Relaxed structures: Hf4Sn2SiGeO16

In Hf4Sn2SiGeO16, every Sn atom was replaced by Ti or Zr. Each began in the structure of Hf4Sn2SiGeO16, and the atoms and the lattice relaxed within its symmetry.

Hf4Ti2SiGeO16 (P-4m2), relaxed in r2SCAN (VASP):
{"group": "P-4m2", "cell": {"a": 6.668, "c": 6.25}, "sites": [["Ge", "1b", 0.5, 0.5, 0], ["Hf", "1a", 0, 0, 0], ["Hf", "1c", 0.5, 0.5, 0.5], ["Hf", "2g", 0, 0.5, 0.2593], ["O", "4j", 0, 0.1838, 0.3262], ["O", "4j", 0, 0.3068, 0.9557], ["O", "4k", 0.1932, 0.5, 0.5562], ["O", "4k", 0.3106, 0.5, 0.1928], ["Si", "1d", 0, 0, 0.5], ["Ti", "2g", 0, 0.5, 0.7556]]}

Hf4Ti2SiGeO16 (P-4m2), relaxed in PBEsol (VASP):
{"group": "P-4m2", "cell": {"a": 6.669, "c": 6.221}, "sites": [["Ge", "1b", 0.5, 0.5, 0], ["Hf", "1a", 0, 0, 0], ["Hf", "1c", 0.5, 0.5, 0.5], ["Hf", "2g", 0, 0.5, 0.2586], ["O", "4j", 0, 0.1838, 0.3236], ["O", "4j", 0, 0.3074, 0.9563], ["O", "4k", 0.1927, 0.5, 0.5553], ["O", "4k", 0.3111, 0.5, 0.1949], ["Si", "1d", 0, 0, 0.5], ["Ti", "2g", 0, 0.5, 0.7553]]}

Hf4Zr2SiGeO16 (P-4m2), unstable to distortion according to a learned potential, relaxed in r2SCAN (VASP):
{"group": "P-4m2", "cell": {"a": 6.705, "c": 6.494}, "sites": [["Ge", "1b", 0.5, 0.5, 0], ["Hf", "1a", 0, 0, 0], ["Hf", "1c", 0.5, 0.5, 0.5], ["Hf", "2g", 0, 0.5, 0.2591], ["O", "4j", 0, 0.1834, 0.3321], ["O", "4j", 0, 0.3029, 0.9736], ["O", "4k", 0.197, 0.5, 0.5388], ["O", "4k", 0.312, 0.5, 0.1881], ["Si", "1d", 0, 0, 0.5], ["Zr", "2g", 0, 0.5, 0.7554]]}

Hf4Zr2SiGeO16 (P-4m2), unstable to distortion according to a learned potential, relaxed in PBEsol (VASP):
{"group": "P-4m2", "cell": {"a": 6.704, "c": 6.464}, "sites": [["Ge", "1b", 0.5, 0.5, 0], ["Hf", "1a", 0, 0, 0], ["Hf", "1c", 0.5, 0.5, 0.5], ["Hf", "2g", 0, 0.5, 0.2585], ["O", "4j", 0, 0.1833, 0.3293], ["O", "4j", 0, 0.3036, 0.9742], ["O", "4k", 0.1963, 0.5, 0.5378], ["O", "4k", 0.3126, 0.5, 0.1906], ["Si", "1d", 0, 0, 0.5], ["Zr", "2g", 0, 0.5, 0.7552]]}
